Relaxed structures: Nb6MoSn

In Nb6MoSn, one Sn atom in 4 was replaced by As or Pb. All runs used one cell of 32 atoms, in which the atoms and the lattice relaxed.

Nb6MoSn (Pm-3), relaxed in r2SCAN+SOC:
{"group": "Pm-3", "cell": {"a": 5.252}, "sites": [["Mo", "1a", 0, 0, 0], ["Nb", "6g", 0, 0.2405, 0.5], ["Sn", "1b", 0.5, 0.5, 0.5]]}

As substituting for Sn in Nb6MoSn (Pm-3), 1 in 4, relaxed in r2SCAN:
{"group": "Im-3", "cell": {"a": 10.465}, "sites": [["As", "2a", 0, 0, 0], ["Mo", "8c", 0.25, 0.25, 0.25], ["Nb", "24g", 0, 0.2448, 0.1281], ["Nb", "24g", 0, 0.2502, 0.3698], ["Sn", "6b", 0, 0, 0.5]]}

As substituting for Sn in Nb6MoSn (Pm-3), 1 in 4, relaxed in PBEsol:
{"group": "Im-3", "cell": {"a": 10.376}, "sites": [["As", "2a", 0, 0, 0], ["Mo", "8c", 0.25, 0.25, 0.25], ["Nb", "24g", 0, 0.2446, 0.1278], ["Nb", "24g", 0, 0.2504, 0.3702], ["Sn", "6b", 0, 0, 0.5]]}

As substituting for Sn in Nb6MoSn (Pm-3), 1 in 4, relaxed in r2SCAN+SOC:
{"group": "Im-3", "cell": {"a": 10.465}, "sites": [["As", "2a", 0, 0, 0], ["Mo", "8c", 0.25, 0.25, 0.25], ["Nb", "24g", 0, 0.245, 0.128], ["Nb", "24g", 0, 0.2503, 0.3698], ["Sn", "6b", 0, 0, 0.5]]}

Pb substituting for Sn in Nb6MoSn (Pm-3), 1 in 4, relaxed in r2SCAN:
{"group": "Im-3", "cell": {"a": 10.517}, "sites": [["Mo", "8c", 0.25, 0.25, 0.25], ["Nb", "24g", 0, 0.2501, 0.3703], ["Nb", "24g", 0, 0.2519, 0.1305], ["Pb", "2a", 0, 0, 0], ["Sn", "6b", 0, 0, 0.5]]}

Pb substituting for Sn in Nb6MoSn (Pm-3), 1 in 4, relaxed in PBEsol:
{"group": "Im-3", "cell": {"a": 10.429}, "sites": [["Mo", "8c", 0.25, 0.25, 0.25], ["Nb", "24g", 0, 0.2501, 0.3705], ["Nb", "24g", 0, 0.2519, 0.1303], ["Pb", "2a", 0, 0, 0], ["Sn", "6b", 0, 0, 0.5]]}

Pb substituting for Sn in Nb6MoSn (Pm-3), 1 in 4, relaxed in r2SCAN+SOC:
{"group": "Im-3", "cell": {"a": 10.516}, "sites": [["Mo", "8c", 0.25, 0.25, 0.25], ["Nb", "24g", 0, 0.2501, 0.3704], ["Nb", "24g", 0, 0.2518, 0.1304], ["Pb", "2a", 0, 0, 0], ["Sn", "6b", 0, 0, 0.5]]}
